Relaxed structures: Y3Co2Sn3

In Y3Co2Sn3, every Sn atom was replaced by Si or Pb. Each began in the structure of Y3Co2Sn3, and the atoms and the lattice relaxed within its symmetry.

Y3Co2Si3 (C2/m), unstable to distortion according to a learned potential, relaxed in PBEsol (VASP):
{"group": "C2/m", "cell": {"a": 15.202, "b": 3.976, "c": 4.924, "beta": 100.8}, "sites": [["Co", "4i", 0.2151, 0, 0.1027], ["Si", "2d", 0, 0.5, 0.5], ["Si", "4i", 0.1503, 0.5, 0.0566], ["Y", "2a", 0, 0, 0], ["Y", "4i", 0.1575, 0, 0.5719]]}

Y3Co2Pb3 (C2/m), relaxed in PBEsol (VASP):
{"group": "C2/m", "cell": {"a": 16.973, "b": 4.303, "c": 5.049, "beta": 100.1}, "sites": [["Co", "4i", 0.2253, 0, 0.1173], ["Pb", "2d", 0, 0.5, 0.5], ["Pb", "4i", 0.1391, 0.5, 0.0784], ["Y", "2a", 0, 0, 0], ["Y", "4i", 0.1733, 0, 0.5942]]}

Y3Co2Pb3 (C2/m), held on the lattice of Y3Co2Sn3, relaxed in r2SCAN (VASP):
{"group": "C2/m", "cell": {"a": 16.48, "b": 4.354, "c": 5.042, "beta": 100.05}, "sites": [["Co", "4i", 0.2224, 0, 0.1182], ["Pb", "2d", 0, 0.5, 0.5], ["Pb", "4i", 0.1388, 0.5, 0.08], ["Y", "2a", 0, 0, 0], ["Y", "4i", 0.1712, 0, 0.5944]]}

Y3Co2Pb3 (C2/m), held on the lattice of Y3Co2Sn3, relaxed in PBEsol (VASP):
{"group": "C2/m", "cell": {"a": 16.252, "b": 4.325, "c": 4.977, "beta": 99.89}, "sites": [["Co", "4i", 0.2226, 0, 0.1188], ["Pb", "2d", 0, 0.5, 0.5], ["Pb", "4i", 0.1376, 0.5, 0.0801], ["Y", "2a", 0, 0, 0], ["Y", "4i", 0.171, 0, 0.5941]]}
